Relaxed structures: LaAs

One point defect at a time was put into LaAs: As vacancy; La vacancy; O interstitial. The perfect cell has 32 atoms. Its lattice was held, and the atoms relaxed.

A neutral As vacancy in LaAs (Fm-3m), 32-atom cell, relaxed in PBE:
{"group": "Im-3m", "cell": {"a": 12.389}, "sites": [["As", "6b", 0, 0, 0.5], ["As", "24h", 0, 0.2486, 0.2486], ["La", "8c", 0.25, 0.25, 0.25], ["La", "12d", 0, 0.25, 0.5], ["La", "12e", 0, 0, 0.2573]]}

A neutral La vacancy in LaAs (Fm-3m), 32-atom cell, relaxed in PBE:
{"group": "Im-3m", "cell": {"a": 12.389}, "sites": [["As", "8c", 0.25, 0.25, 0.25], ["As", "12d", 0, 0.25, 0.5], ["As", "12e", 0, 0, 0.2584], ["La", "6b", 0, 0, 0.5], ["La", "24h", 0, 0.2485, 0.2485]]}

A neutral O interstitial in LaAs (Fm-3m), 32-atom cell, relaxed in PBE:
{"group": "R3m", "cell": {"a": 17.521, "c": 10.729}, "sites": [["As", "3a", 0, 0, 0.9706], ["As", "9b", 0.0049, 0.5025, 0.0012], ["As", "9b", 0.0829, 0.1659, 0.669], ["As", "9b", 0.172, 0.086, 0.3411], ["As", "18c", 0.0847, 0.4171, 0.6694], ["La", "3a", 0, 0, 0.5042], ["La", "9b", 0.0011, 0.5005, 0.5033], ["La", "9b", 0.0795, 0.159, 0.1673], ["La", "9b", 0.1747, 0.0874, 0.8282], ["La", "18c", 0.083, 0.4153, 0.1683], ["O", "3a", 0, 0, 0.1494]]}
